Crystal record: TaSiC2 (P-6m2)

This crystal was built from TaNbC2 (P3m1; itself made from NbN by substitution) by replacing Nb by Si.

Method
r2SCAN: meta-GGA DFT, gave the structure
PBEsol: plane-wave DFT, relaxed for itself

Computing times, on virtual CPUs of a shared Intel Xeon (Granite Rapids) server
Method | k-points | One run
r2SCAN | 13×13×9 | 37 s on 1 CPU
PBEsol | 13×13×9 | 17 s on 1 CPU
r2SCAN+SOC | 13×13×9 | 3.5 min on 1 CPU
One run is the wall time to compute the 4-atom cell from scratch, at fixed geometry with those k-points, plus any analysis of its bands, orbitals and charges, which differs between methods.

A machine-learned potential finds that this structure, once disturbed, distorts and gains at least 162 meV per atom. The formation energy's elemental references include diamond-cubic C. The plasma energy is the unscreened one, from the bands' slopes on the Fermi surface, which was sampled on a fine grid of its own, and not on the k-mesh. It is not the plasmon's energy, which is shifted by transitions between bands. Among metals that have been measured, Drude fits to optical data mostly come within 10% of such values for simple and noble metals. They are up to about 40% lower for transition metals and their compounds, and lower still for strongly correlated ones. The mean over directions is a root mean square. Spin-orbit coupling can matter with Ta: in tests on metals with 5d elements, it lowered the plasma energy by 5% typically and 17% at most. The product ρλ of resistivity and mean free path follows from the Fermi surface alone, which was sampled on a fine grid of its own, and not on the k-mesh. It assumes one mean free path λ for all electrons, and gives neither ρ nor λ by itself. The smaller it is, the less resistivity a thin film's or wire's surfaces add. As a guide to real films it is rough: among metals that have been measured, fits to resistivity against thickness match it for some, and are larger for most, at times tenfold. The mean over directions is a harmonic one. Spin-orbit coupling can matter with Ta: in tests on W and Pt, it raised ρλ by 10 to 25%.

Structure
The crystal is hexagonal (P-6m2). Its primitive cell in extended XYZ format, in Å:
4
Lattice="3.4899 0 0 -1.7449 3.0223 0 0 0 4.4711" pbc="T T T"
C 0 2.015 1.978
C 1.745 1.007 4.214
Si 1.745 1.007 1.978
Ta 0 2.015 4.214

Properties
Formation energy (eV/atom): r2SCAN gives 0.248, PBEsol gives 0.304
Volume per atom (Å³): r2SCAN gives 11.79, PBEsol gives 11.69
Drude plasma energy (mean over directions), in eV: r2SCAN gives 6.27, PBEsol gives 6.20
Resistivity times mean free path, ρλ (mean over directions), in 10⁻¹⁶ Ω m²: r2SCAN gives 8.96, PBEsol gives 8.82

It has no band gap in r2SCAN, and the states at the Fermi level are mainly Ta d.

Stability
At 0 K, PBEsol finds it unstable, with imaginary vibration at the zone centre (down to 198i cm⁻¹). In r2SCAN it is unstable against its elements.